Cubic Zr6Ni16Ga6Ge from first principles

The starting structure is that of Zr6Ni16Ge7 (Fm-3m), with the Ge on one of its sites replaced by Ga.

Method
VASP relaxed the atoms and the lattice in PBE, with PBE PAW potentials (Ni_pv, Ga_d, Ge_d, Zr_sv), a 520 eV cutoff, Gaussian smearing of 0.1 eV and 4×4×4 k-points along the computed cell's own vectors. The spins are collinear and spin–orbit coupling is left out, so no moment has an orbital part. An atom's moment is the part within a sphere round it, so the atoms' moments needn't add up to the cell's.

Computing times, on virtual CPUs of a shared server
Method | k-points | Work | Runs | Total CPU time
PBE (VASP) | 4×4×4 | 1 cell of 29 atoms, relaxed | 2 | 1.8 h
A total includes any relaxation, mostly from another method's geometry, and further runs for band edges, spin states, other properties or references, whose cells and meshes can differ.

The PBE formation energy is against the pure elements, each relaxed by the same method, and has no fitted corrections. In a test on known compounds, such values lay typically 0.05 eV per atom from measured enthalpies, and over 0.18 in one case of ten. It doesn't show whether the crystal is stable against other compounds.

Structure
The crystal is cubic (Fm-3m). Its 29-atom cell in extended XYZ format, in Å:
29
Lattice="0 5.8383 5.8383 5.8383 0 5.8383 5.8383 5.8383 0" pbc="T T T"
Ni 4.443 4.443 4.443
Ni 9.707 7.808 7.808
Ni 4.443 4.443 7.233
Ni 3.869 3.869 1.97
Ni 7.808 7.808 9.707
Ni 1.97 1.97 1.97
Ni 9.707 9.707 9.707
Ni 7.233 7.233 4.443
Ni 7.808 9.707 7.808
Ni 7.233 7.233 7.233
Ni 7.233 4.443 7.233
Ni 7.233 4.443 4.443
Ni 4.443 7.233 4.443
Ni 3.869 1.97 3.869
Ni 4.443 7.233 7.233
Ni 1.97 3.869 3.869
Ga 2.919 2.919 0
Ga 2.919 5.838 2.919
Ga 2.919 0 2.919
Ga 2.919 2.919 5.838
Ga 0 2.919 2.919
Ga 5.838 2.919 2.919
Ge 5.838 5.838 5.838
Zr 9.267 5.838 5.838
Zr 5.838 2.41 5.838
Zr 2.41 5.838 5.838
Zr 5.838 9.267 5.838
Zr 5.838 5.838 9.267
Zr 5.838 5.838 2.41

Spin moments in μB, in the same order of atoms:
PBE: 0.00 0.00 0.00 0.00 0.00 0.00 0.00 0.00 0.00 0.00 0.00 0.00 0.00 0.00 0.00 0.00 0.00 0.00 0.00 0.00 0.00 0.00 0.00 0.00 0.00 0.00 0.00 0.00 0.00

Results
Property | Method and value
Net spin moment of the 29-atom cell | PBE gives 0.00 μB
Formation energy | PBE gives −0.552 eV/atom
Volume | PBE gives 13.72 Å³ per atom

In PBE the state given has no atom with a moment of 0.1 μB or more, and no gap or one of under 0.1 eV. Its spins started with sizes of 1.5 μB on Ni. The crystal was relaxed from a start with parallel spins. No antiparallel start was tried, and one might keep its moments. The relaxation kept the symmetry of the atoms and their starting spins. Any distortions of under 0.02 Å were then averaged out.